Relaxed structures: InGaSb2

The amount of Te in InGaSb2 was varied, by putting it in place of one Sb atom (next to 4 In) in cells of 32 and 8 atoms. In each cell the atoms and the lattice relaxed.

Te substituting for Sb (next to 4 In) in InGaSb2 (R3m), 6.25% Te, relaxed in r2SCAN:
{"group": "R3m", "cell": {"a": 9.0, "c": 44.361}, "sites": [["Ga", "3a", 0, 0, 0.0022], ["Ga", "3a", 0, 0, 0.7472], ["Ga", "9b", 0.0002, 0.5001, 0.7474], ["Ga", "9b", 0.0009, 0.5004, 0.0025], ["In", "3a", 0, 0, 0.2538], ["In", "3a", 0, 0, 0.4952], ["In", "9b", 0.002, 0.501, 0.4978], ["In", "9b", 0.1725, 0.345, 0.587], ["Sb", "3a", 0, 0, 0.0624], ["Sb", "3a", 0, 0, 0.3174], ["Sb", "3a", 0, 0, 0.8075], ["Sb", "9b", 0.0001, 0.5, 0.0626], ["Sb", "9b", 0.0013, 0.5007, 0.3174], ["Sb", "9b", 0.0034, 0.5017, 0.8077], ["Sb", "9b", 0.1686, 0.3371, 0.8951], ["Te", "3a", 0, 0, 0.5618]]}

Te substituting for Sb (next to 4 In) in InGaSb2 (R3m), 6.25% Te, relaxed in PBEsol:
{"group": "R3m", "cell": {"a": 8.955, "c": 44.13}, "sites": [["Ga", "3a", 0, 0, 0.2528], ["Ga", "3a", 0, 0, 0.998], ["Ga", "9b", 0.1667, 0.3334, 0.586], ["Ga", "9b", 0.1671, 0.3341, 0.3309], ["In", "3a", 0, 0, 0.5045], ["In", "3a", 0, 0, 0.7461], ["In", "9b", 0.0115, 0.5057, 0.7463], ["In", "9b", 0.1677, 0.3354, 0.8355], ["Sb", "3a", 0, 0, 0.1925], ["Sb", "3a", 0, 0, 0.6826], ["Sb", "3a", 0, 0, 0.9376], ["Sb", "9b", 0.0042, 0.5021, 0.4383], ["Sb", "9b", 0.1667, 0.3334, 0.2707], ["Sb", "9b", 0.1674, 0.3347, 0.016], ["Sb", "9b", 0.1684, 0.3368, 0.5256], ["Te", "3a", 0, 0, 0.4381]]}

Te substituting for Sb (next to 4 In) in InGaSb2 (R3m), 25% Te, relaxed in r2SCAN:
8
Lattice="-4.495 0 0 2.2475 -3.8928 0 2.2475 1.2976 15.3244" pbc="T T T"
In 0 0 0.246
Sb 0 -2.595 1.255
Ga 0 -2.595 3.956
Sb -2.247 -1.298 4.767
Ga -2.247 -1.298 7.442
Sb 0 0 8.284
In 0 0 11.225
Te 0 -2.595 12.63

Te substituting for Sb (next to 4 In) in InGaSb2 (R3m), 25% Te, relaxed in PBEsol:
8
Lattice="-4.4753 0 0 2.2376 -3.8757 0 2.2376 1.2919 15.1829" pbc="T T T"
In 0 0 0.231
Sb 0 -2.584 1.24
Ga 0 -2.584 3.927
Sb -2.238 -1.292 4.73
Ga -2.238 -1.292 7.396
Sb 0 0 8.226
In 0 0 11.115
Te 0 -2.584 12.479
